Relaxed structures: MnAl

In MnAl, a fraction x of the Al atoms was replaced by Zn. Every composition used one cell of 8 atoms with 4 of these sites, and the atoms and the lattice relaxed.

MnAl (Pm-3m), spin-polarized, relaxed in rSCAN (VASP) (doubtful):
{"group": "Pm-3m", "cell": {"a": 3.025}, "sites": [["Al", "1b", 0.5, 0.5, 0.5], ["Mn", "1a", 0, 0, 0]]}

Mn2AlZn (P4/mmm), spin-polarized, relaxed in PBEsol (VASP):
{"group": "P4/mmm", "cell": {"a": 4.153, "c": 2.901}, "sites": [["Al", "1d", 0.5, 0.5, 0.5], ["Mn", "2f", 0, 0.5, 0], ["Zn", "1b", 0, 0, 0.5]]}

Mn2AlZn (P4/mmm), spin-polarized, relaxed in rSCAN (VASP) (doubtful):
{"group": "P4/mmm", "cell": {"a": 4.299, "c": 3.041}, "sites": [["Al", "1d", 0.5, 0.5, 0.5], ["Mn", "2f", 0, 0.5, 0], ["Zn", "1b", 0, 0, 0.5]]}

MnZn (Pm-3m), spin-polarized, relaxed in PBEsol (VASP):
{"group": "Pm-3m", "cell": {"a": 2.942}, "sites": [["Mn", "1a", 0, 0, 0], ["Zn", "1b", 0.5, 0.5, 0.5]]}

MnZn (Pm-3m), spin-polarized, relaxed in rSCAN (VASP) (doubtful):
{"group": "Pm-3m", "cell": {"a": 3.064}, "sites": [["Mn", "1a", 0, 0, 0], ["Zn", "1b", 0.5, 0.5, 0.5]]}
